Relaxed structures: HgCdSeTe

One point defect at a time was put into HgCdSeTe: Te vacancy; Te-on-Hg antisite. The perfect cell has 28 atoms. Its lattice was held, and the atoms relaxed.

A neutral Te vacancy in HgCdSeTe (R3m), 28-atom cell, relaxed in PBEsol (VASP):
{"group": "R3", "cell": {"a": 11.833, "c": 21.839}, "sites": [["Cd", "3a", 0, 0, 0.9256], ["Cd", "9b", 0.0545, 0.2713, 0.601], ["Cd", "9b", 0.1452, 0.7178, 0.9335], ["Hg", "3a", 0, 0, 0.5624], ["Hg", "9b", 0.0592, 0.2439, 0.0806], ["Hg", "9b", 0.1103, 0.6924, 0.4116], ["Se", "3a", 0, 0, 0.0469], ["Se", "9b", 0.0365, 0.2326, 0.7181], ["Se", "9b", 0.1586, 0.7129, 0.0524], ["Te", "9b", 0.0509, 0.2357, 0.2123], ["Te", "9b", 0.1378, 0.7102, 0.5446]]}

A neutral Te-on-Hg antisite in HgCdSeTe (R3m), 28-atom cell, relaxed in PBEsol (VASP):
{"group": "R3", "cell": {"a": 11.833, "c": 21.839}, "sites": [["Cd", "3a", 0, 0, 0.5067], ["Cd", "9b", 0.0441, 0.2239, 0.1726], ["Cd", "9b", 0.1405, 0.7175, 0.5029], ["Hg", "9b", 0.0385, 0.2318, 0.6682], ["Hg", "9b", 0.1534, 0.7165, 0.9997], ["Se", "3a", 0, 0, 0.6271], ["Se", "9b", 0.0512, 0.2399, 0.2926], ["Se", "9b", 0.1292, 0.7176, 0.6236], ["Te", "3a", 0, 0, 0.1168], ["Te", "3a", 0, 0, 0.9555], ["Te", "9b", 0.0499, 0.2412, 0.7952], ["Te", "9b", 0.1481, 0.7213, 0.1265]]}
